Relaxed structures: AgCu2Sn

In AgCu2Sn, every Sn atom was replaced by Al, In or Bi. Each began in the structure of AgCu2Sn, and the atoms and the lattice relaxed within its symmetry.

AgCu2Bi (F-43m), unstable to distortion according to a learned potential, relaxed in r2SCAN (VASP):
{"group": "F-43m", "cell": {"a": 6.579}, "sites": [["Ag", "4c", 0.25, 0.25, 0.25], ["Bi", "4a", 0, 0, 0], ["Cu", "4b", 0, 0, 0.5], ["Cu", "4d", 0.25, 0.25, 0.75]]}

AgCu2Bi (F-43m), unstable to distortion according to a learned potential, relaxed in PBE (SIESTA):
{"group": "F-43m", "cell": {"a": 6.619}, "sites": [["Ag", "4c", 0.25, 0.25, 0.25], ["Bi", "4a", 0, 0, 0], ["Cu", "4b", 0, 0, 0.5], ["Cu", "4d", 0.25, 0.25, 0.75]]}

AgCu2Bi (F-43m), held on the lattice of AgCu2Sn, relaxed in PBEsol (our DFT code):
{"group": "F-43m", "cell": {"a": 6.284}, "sites": [["Ag", "4c", 0.25, 0.25, 0.25], ["Bi", "4a", 0, 0, 0], ["Cu", "4b", 0, 0, 0.5], ["Cu", "4d", 0.25, 0.25, 0.75]]}

AgCu2Bi (F-43m), held on the lattice of AgCu2Sn, relaxed in PBE (SIESTA):
{"group": "F-43m", "cell": {"a": 6.397}, "sites": [["Ag", "4c", 0.25, 0.25, 0.25], ["Bi", "4a", 0, 0, 0], ["Cu", "4b", 0, 0, 0.5], ["Cu", "4d", 0.25, 0.25, 0.75]]}
